Relaxed structures: Sc2InS4

In Sc2InS4, one S atom in 16 was replaced by O or Se. All runs used one cell of 28 atoms, in which the atoms and the lattice relaxed.

Sc2InS4 (I41/amd), relaxed in HSE06:
{"group": "I4_1/amd", "origin": 2, "cell": {"a": 7.649, "c": 10.821}, "sites": [["In", "4b", 0, 0.25, 0.375], ["S", "16h", 0, 0.0219, 0.7611], ["Sc", "8c", 0, 0, 0]]}

Sc2InS4 (I41/amd), relaxed in HISS:
{"group": "I4_1/amd", "origin": 2, "cell": {"a": 7.612, "c": 10.766}, "sites": [["In", "4b", 0, 0.25, 0.375], ["S", "16h", 0, 0.0204, 0.7603], ["Sc", "8c", 0, 0, 0]]}

O substituting for S in Sc2InS4 (I41/amd), 1 in 16, relaxed in r2SCAN:
28
Lattice="0.001 5.3312 -5.3313 0.1241 5.4211 5.421 10.7753 0.1255 0.1233" pbc="T T T"
Sc 4.093 4.092 -3.953
S 1.549 4.001 -3.775
In 8.204 2.865 -2.468
In 2.79 8.128 -2.533
S 6.832 6.818 -1.351
S 1.55 1.556 -1.33
S 4.011 3.993 -1.34
Sc 9.415 7.029 -1.257
Sc 4.094 1.38 -1.241
Sc 1.388 4.09 -1.241
S 1.249 6.725 -1.084
S 9.572 4.342 -0.991
In 5.4 5.434 0.1
S 4.239 1.313 1.312
Sc 6.816 1.373 1.372
S 1.249 4.246 1.394
S 9.622 6.78 1.447
S 6.852 9.556 1.358
S 9.396 1.54 1.539
S 6.832 3.982 1.485
Sc 1.454 6.868 1.537
S 4.07 6.903 1.57
Sc 9.415 4.076 1.696
O 8.898 3.637 3.635
Sc 6.966 4.073 4.071
S 4.325 4.244 4.243
S 6.852 6.69 4.223
In 10.733 5.202 5.197

O substituting for S in Sc2InS4 (I41/amd), 1 in 16, relaxed in PBEsol:
28
Lattice="-0.0002 5.2899 -5.2905 0.1259 5.3619 5.3622 10.675 0.1259 0.1261" pbc="T T T"
Sc 4.043 4.057 -3.914
S 1.521 3.978 -3.752
In 8.131 2.844 -2.446
S 6.78 6.765 -1.356
S 1.521 1.537 -1.312
S 3.965 3.952 -1.338
Sc 9.335 6.966 -1.255
Sc 4.043 1.377 -1.233
Sc 1.379 4.049 -1.24
S 1.249 6.664 -1.081
S 9.49 4.319 -0.971
In 10.628 10.41 -0.168
In 5.358 5.383 0.092
S 4.192 1.308 1.308
S 6.772 9.466 1.33
Sc 6.756 1.358 1.358
S 1.249 4.208 1.375
S 9.547 6.7 1.41
S 9.313 1.515 1.515
S 6.78 3.934 1.475
Sc 1.45 6.812 1.522
S 4.029 6.845 1.555
Sc 9.334 4.036 1.676
In 2.759 2.772 2.773
O 8.839 3.615 3.615
Sc 6.903 4.035 4.035
S 4.284 4.194 4.195
S 6.772 6.62 4.176

Se substituting for S in Sc2InS4 (I41/amd), 1 in 16, relaxed in r2SCAN:
28
Lattice="0 5.4281 -5.4281 -0.0104 5.4167 5.4167 10.8473 -0.0104 -0.0104" pbc="T T T"
S 6.633 4.188 -4.2
Sc 4.069 4.072 -4.072
S 1.474 3.957 -3.948
S 1.474 1.48 -1.471
S 3.964 3.957 -1.471
S 6.894 6.885 -1.483
Sc 4.069 1.356 -1.356
Sc 1.365 4.077 -1.351
Sc 9.509 6.702 -1.356
S 9.62 4.142 -1.286
S 1.248 6.655 -1.254
S 6.633 1.228 -1.24
In 5.431 5.424 -0.004
In 0.075 0.078 0.078
S 4.166 1.239 1.239
S 1.248 4.174 1.227
S 9.619 6.633 1.205
Sc 6.75 1.335 1.335
Sc 9.509 4.072 1.274
Sc 1.344 6.759 1.331
S 9.377 1.467 1.467
S 6.894 3.945 1.457
S 3.946 6.886 1.458
In 2.689 2.695 2.695
In 8.1 8.091 2.663
Se 9.405 3.987 3.987
Sc 6.692 4.069 4.069
S 4.126 4.171 4.171

Se substituting for S in Sc2InS4 (I41/amd), 1 in 16, relaxed in PBEsol:
28
Lattice="0.0002 5.378 -5.378 -0.0102 5.3664 5.3664 10.7454 -0.0101 -0.0104" pbc="T T T"
S 6.58 4.147 -4.159
Sc 4.034 4.034 -4.034
S 1.468 3.915 -3.907
S 1.468 1.471 -1.463
S 3.927 3.919 -1.459
S 6.83 6.825 -1.472
Sc 4.034 1.344 -1.344
Sc 1.354 4.039 -1.339
S 9.526 4.098 -1.281
Sc 9.413 6.639 -1.346
S 6.58 1.219 -1.232
S 1.228 6.591 -1.239
In 5.38 5.375 -0.004
In 0.077 0.08 0.079
S 4.133 1.224 1.224
S 1.228 4.139 1.213
S 9.522 6.575 1.197
Sc 6.692 1.325 1.325
Sc 9.413 4.032 1.261
Sc 1.332 6.698 1.32
S 6.83 3.907 1.447
S 3.907 6.824 1.446
S 9.282 1.46 1.46
In 8.024 8.015 2.637
In 2.661 2.669 2.669
Se 9.312 3.944 3.944
Sc 6.63 4.029 4.029
S 4.089 4.136 4.136

Se substituting for S in Sc2InS4 (I41/amd), 1 in 16, relaxed in HSE06:
28
Lattice="0 5.4199 -5.4199 -0.0084 5.4673 5.4673 11.1264 -0.0083 -0.0083" pbc="T T T"
S 6.604 4.232 -4.242
S 1.456 3.991 -3.969
Sc 4.077 4.045 -4.028
S 3.911 3.909 -1.511
S 7.276 6.957 -1.515
Sc 4.077 1.392 -1.375
S 1.456 1.451 -1.429
Sc 1.416 4.081 -1.339
S 1.349 6.717 -1.255
Sc 9.828 6.712 -1.327
S 6.604 1.178 -1.188
S 10.03 4.206 -1.213
In 5.6 5.454 0.034
In 0.018 0.061 0.061
S 10.029 6.599 1.179
S 4.244 1.298 1.298
Sc 9.828 4.092 1.292
S 1.349 4.165 1.297
Sc 6.938 1.358 1.358
S 9.656 1.446 1.446
Sc 1.392 6.808 1.388
S 7.276 3.905 1.537
S 3.882 6.995 1.575
In 2.809 2.728 2.728
In 8.293 8.129 2.709
Se 9.647 4.048 4.048
Sc 6.862 4.094 4.094
S 4.206 4.176 4.176

Se substituting for S in Sc2InS4 (I41/amd), 1 in 16, relaxed in HISS:
28
Lattice="0 5.3986 -5.3986 -0.0106 5.4519 5.4519 11.1408 -0.0104 -0.0104" pbc="T T T"
S 1.453 3.985 -3.96
Sc 4.074 4.033 -4.015
S 3.899 3.893 -1.505
S 7.305 6.929 -1.512
S 1.453 1.439 -1.413
Sc 4.074 1.384 -1.366
Sc 1.419 4.068 -1.33
S 1.355 6.703 -1.257
Sc 9.845 6.691 -1.327
S 10.062 4.193 -1.205
In 5.61 5.44 0.042
In 0.017 0.06 0.06
S 10.057 6.571 1.173
S 6.583 9.664 1.221
S 4.242 1.304 1.304
S 1.355 4.142 1.305
Sc 9.845 4.072 1.292
Sc 6.949 1.351 1.351
S 9.676 1.43 1.43
Sc 1.39 6.787 1.388
S 7.305 3.886 1.53
S 3.861 6.979 1.58
In 2.815 2.72 2.72
In 8.298 8.1 2.702
Se 9.661 4.044 4.044
Sc 6.872 4.077 4.077
S 4.205 4.154 4.154
S 6.583 6.62 4.266
